Relaxed structures: PtAl

One point defect at a time was put into PtAl: Pt vacancy; Al-on-Pt antisite. The perfect cell has 32 atoms. Its lattice was held, and the atoms relaxed.

A neutral Pt vacancy in PtAl (P213), 32-atom cell, relaxed in r2SCAN (VASP):
{"group": "R3", "cell": {"a": 13.796, "c": 8.448}, "sites": [["Al", "3a", 0, 0, 0.8554], ["Al", "9b", 0.002, 0.5006, 0.843], ["Al", "9b", 0.0195, 0.3843, 0.3862], ["Al", "9b", 0.0221, 0.8851, 0.3862], ["Al", "9b", 0.0319, 0.813, 0.7181], ["Al", "9b", 0.1908, 0.7159, 0.7166], ["Pt", "9b", 0.0506, 0.1968, 0.9512], ["Pt", "9b", 0.051, 0.6981, 0.9457], ["Pt", "9b", 0.1352, 0.0197, 0.6161], ["Pt", "9b", 0.1541, 0.454, 0.9467], ["Pt", "9b", 0.1664, 0.3341, 0.487]]}

A neutral Pt vacancy in PtAl (P213), 32-atom cell, relaxed in PBEsol (VASP):
{"group": "R3", "cell": {"a": 13.769, "c": 8.432}, "sites": [["Al", "3a", 0, 0, 0.8556], ["Al", "9b", 0.0014, 0.5004, 0.8431], ["Al", "9b", 0.0197, 0.3846, 0.386], ["Al", "9b", 0.022, 0.8855, 0.3853], ["Al", "9b", 0.032, 0.8129, 0.7181], ["Al", "9b", 0.1911, 0.7156, 0.7172], ["Pt", "9b", 0.0504, 0.1975, 0.9512], ["Pt", "9b", 0.0508, 0.6986, 0.9463], ["Pt", "9b", 0.1346, 0.019, 0.6165], ["Pt", "9b", 0.1537, 0.4536, 0.947], ["Pt", "9b", 0.1666, 0.3341, 0.4861]]}

A neutral Al-on-Pt antisite in PtAl (P213), 32-atom cell, relaxed in r2SCAN (VASP):
{"group": "R3", "cell": {"a": 13.796, "c": 8.448}, "sites": [["Al", "3a", 0, 0, 0.1439], ["Al", "3a", 0, 0, 0.8314], ["Al", "9b", 0.0019, 0.5009, 0.8428], ["Al", "9b", 0.0162, 0.3811, 0.3867], ["Al", "9b", 0.0213, 0.8812, 0.3968], ["Al", "9b", 0.0306, 0.8134, 0.7205], ["Al", "9b", 0.1808, 0.7227, 0.7114], ["Pt", "9b", 0.0004, 0.4957, 0.1551], ["Pt", "9b", 0.0511, 0.6956, 0.9469], ["Pt", "9b", 0.0536, 0.1907, 0.9557], ["Pt", "9b", 0.1393, 0.0218, 0.6155], ["Pt", "9b", 0.1573, 0.4575, 0.9436]]}

A neutral Al-on-Pt antisite in PtAl (P213), 32-atom cell, relaxed in PBEsol (VASP):
{"group": "R3", "cell": {"a": 13.769, "c": 8.432}, "sites": [["Al", "3a", 0, 0, 0.1449], ["Al", "3a", 0, 0, 0.8318], ["Al", "9b", 0.002, 0.5009, 0.8426], ["Al", "9b", 0.0164, 0.3815, 0.3871], ["Al", "9b", 0.0213, 0.8812, 0.3968], ["Al", "9b", 0.0305, 0.8133, 0.7203], ["Al", "9b", 0.181, 0.7224, 0.7113], ["Pt", "9b", 0.0003, 0.4959, 0.1541], ["Pt", "9b", 0.051, 0.6959, 0.947], ["Pt", "9b", 0.0529, 0.1912, 0.9554], ["Pt", "9b", 0.1392, 0.0211, 0.6158], ["Pt", "9b", 0.1572, 0.4573, 0.944]]}
